Relaxed structures: In5AsSb4

In In5AsSb4, every In atom was replaced by Al or Ga. Each began in the structure of In5AsSb4, and the atoms and the lattice relaxed within its symmetry.

In5AsSb4 (I-4m2), relaxed in r2SCAN:
{"group": "I-4m2", "cell": {"a": 4.578, "c": 32.279}, "sites": [["As", "2d", 0, 0.5, 0.75], ["In", "2a", 0, 0, 0], ["In", "4e", 0, 0, 0.2054], ["In", "4e", 0, 0, 0.3972], ["Sb", "4f", 0, 0.5, 0.1541], ["Sb", "4f", 0, 0.5, 0.5514]]}

In5AsSb4 (I-4m2), relaxed in PBEsol:
{"group": "I-4m2", "cell": {"a": 4.555, "c": 32.082}, "sites": [["As", "2d", 0, 0.5, 0.75], ["In", "2a", 0, 0, 0], ["In", "4e", 0, 0, 0.2054], ["In", "4e", 0, 0, 0.3972], ["Sb", "4f", 0, 0.5, 0.154], ["Sb", "4f", 0, 0.5, 0.5514]]}

Al5AsSb4 (I-4m2), relaxed in PBEsol:
{"group": "I-4m2", "cell": {"a": 4.292, "c": 30.218}, "sites": [["Al", "2a", 0, 0, 0], ["Al", "4e", 0, 0, 0.2061], ["Al", "4e", 0, 0, 0.3968], ["As", "2d", 0, 0.5, 0.75], ["Sb", "4f", 0, 0.5, 0.1547], ["Sb", "4f", 0, 0.5, 0.5516]]}

Ga5AsSb4 (I-4m2), relaxed in r2SCAN:
{"group": "I-4m2", "cell": {"a": 4.276, "c": 30.156}, "sites": [["As", "2d", 0, 0.5, 0.75], ["Ga", "2a", 0, 0, 0], ["Ga", "4e", 0, 0, 0.2053], ["Ga", "4e", 0, 0, 0.3972], ["Sb", "4f", 0, 0.5, 0.154], ["Sb", "4f", 0, 0.5, 0.5514]]}

Ga5AsSb4 (I-4m2), relaxed in PBEsol:
{"group": "I-4m2", "cell": {"a": 4.265, "c": 30.044}, "sites": [["As", "2d", 0, 0.5, 0.75], ["Ga", "2a", 0, 0, 0], ["Ga", "4e", 0, 0, 0.2054], ["Ga", "4e", 0, 0, 0.3972], ["Sb", "4f", 0, 0.5, 0.1541], ["Sb", "4f", 0, 0.5, 0.5514]]}

Ga5AsSb4 (I-4m2), held on the lattice of In5AsSb4, relaxed in r2SCAN:
{"group": "I-4m2", "cell": {"a": 4.589, "c": 32.151}, "sites": [["As", "2d", 0, 0.5, 0.75], ["Ga", "2a", 0, 0, 0], ["Ga", "4e", 0, 0, 0.2047], ["Ga", "4e", 0, 0, 0.3974], ["Sb", "4f", 0, 0.5, 0.1536], ["Sb", "4f", 0, 0.5, 0.5512]]}

Ga5AsSb4 (I-4m2), held on the lattice of In5AsSb4, relaxed in PBEsol:
{"group": "I-4m2", "cell": {"a": 4.57, "c": 31.901}, "sites": [["As", "2d", 0, 0.5, 0.75], ["Ga", "2a", 0, 0, 0], ["Ga", "4e", 0, 0, 0.2048], ["Ga", "4e", 0, 0, 0.3974], ["Sb", "4f", 0, 0.5, 0.1537], ["Sb", "4f", 0, 0.5, 0.5513]]}
